Relaxed structures: Al2NP

A uniaxial stress strained Al2NP along [1-100]. Positive strain is tensile. Indices refer to the conventional cell of the ordered crystal (R3m). The atoms and the rest of the lattice relaxed, so that the only stress is the imposed one.

Al2NP (R3m), -0.8% uniaxial strain along [1-100], relaxed in r2SCAN:
{"group": "Cm", "cell": {"a": 5.947, "b": 3.471, "c": 6.118, "beta": 108.64}, "sites": [["Al", "2a", 0.0123, 0.5, 0.5358], ["Al", "2a", 0.4843, 0.5, 0.9545], ["N", "2a", 0.3756, 0.5, 0.6272], ["P", "2a", 0.3778, 0, 0.1325]]}

Al2NP (R3m), +0.8% uniaxial strain along [1-100], relaxed in r2SCAN:
{"group": "Cm", "cell": {"a": 6.043, "b": 3.453, "c": 6.133, "beta": 109.42}, "sites": [["Al", "2a", 0.0144, 0, 0.0449], ["Al", "2a", 0.4885, 0, 0.4639], ["N", "2a", 0.1241, 0, 0.3728], ["P", "2a", 0.123, 0.5, 0.8683]]}

Al2NP (R3m), +1.6% uniaxial strain along [1-100], relaxed in r2SCAN:
{"group": "Cm", "cell": {"a": 6.091, "b": 3.445, "c": 6.139, "beta": 109.77}, "sites": [["Al", "2a", 0.0137, 0, 0.0446], ["Al", "2a", 0.4892, 0, 0.4638], ["N", "2a", 0.1237, 0, 0.3728], ["P", "2a", 0.1234, 0.5, 0.8687]]}

Al2NP (R3m), +1.6% uniaxial strain along [1-100], other dimensions held, relaxed in r2SCAN:
{"group": "Cm", "cell": {"a": 6.091, "b": 3.461, "c": 6.137, "beta": 109.32}, "sites": [["Al", "2a", 0.0141, 0, 0.0445], ["Al", "2a", 0.4884, 0, 0.464], ["N", "2a", 0.1232, 0, 0.3725], ["P", "2a", 0.1243, 0.5, 0.869]]}
